Relaxed structures: SrPb3S4

In SrPb3S4, every S atom was replaced by Se or Te. Each began in the structure of SrPb3S4, and the atoms and the lattice relaxed within its symmetry.

SrPb3Se4 (Cmmm), relaxed in PBEsol:
{"group": "Cmmm", "cell": {"a": 8.683, "b": 12.268, "c": 4.335}, "sites": [["Pb", "2b", 0, 0.5, 0], ["Pb", "4f", 0.25, 0.25, 0.5], ["Se", "4h", 0.2498, 0.5, 0.5], ["Se", "4i", 0, 0.2502, 0], ["Sr", "2a", 0, 0, 0]]}

SrPb3Se4 (Cmmm), held on the lattice of SrPb3S4, relaxed in r2SCAN:
{"group": "Cmmm", "cell": {"a": 8.486, "b": 11.991, "c": 4.239}, "sites": [["Pb", "2b", 0, 0.5, 0], ["Pb", "4f", 0.25, 0.25, 0.5], ["Se", "4h", 0.2495, 0, 0.5], ["Se", "4i", 0, 0.2498, 0], ["Sr", "2a", 0, 0, 0]]}

SrPb3Se4 (Cmmm), held on the lattice of SrPb3S4, relaxed in PBEsol:
{"group": "Cmmm", "cell": {"a": 8.387, "b": 11.849, "c": 4.189}, "sites": [["Pb", "2b", 0, 0.5, 0], ["Pb", "4f", 0.25, 0.25, 0.5], ["Se", "4h", 0.2493, 0, 0.5], ["Se", "4i", 0, 0.2497, 0], ["Sr", "2a", 0, 0, 0]]}
